Relaxed structures: CuCl

A uniaxial stress strained CuCl along [11-20]. Positive strain is tensile. The atoms and the rest of the lattice relaxed, so that the only stress is the imposed one.

CuCl (P63mc), -1% uniaxial strain along [11-20], relaxed in PBE (VASP):
{"group": "Cmc2_1", "cell": {"a": 3.781, "b": 6.651, "c": 6.34}, "sites": [["Cl", "4a", 0, 0.3347, 0.0038], ["Cu", "4a", 0, 0.3353, 0.3712]]}

CuCl (P63mc), -2% uniaxial strain along [11-20], relaxed in PBE (VASP):
{"group": "Cmc2_1", "cell": {"a": 3.743, "b": 6.683, "c": 6.355}, "sites": [["Cl", "4a", 0, 0.3367, 0.0046], ["Cu", "4a", 0, 0.336, 0.3704]]}

CuCl (P63mc), -3% uniaxial strain along [11-20], relaxed in PBE (VASP):
{"group": "Cmc2_1", "cell": {"a": 3.705, "b": 6.715, "c": 6.371}, "sites": [["Cl", "4a", 0, 0.3382, 0.0054], ["Cu", "4a", 0, 0.3375, 0.3696]]}

CuCl (P63mc), -3% uniaxial strain along [11-20], other dimensions held, relaxed in PBE (VASP):
{"group": "Cmc2_1", "cell": {"a": 3.705, "b": 6.616, "c": 6.325}, "sites": [["Cl", "4a", 0, 0.3362, 0.0055], ["Cu", "4a", 0, 0.337, 0.3695]]}
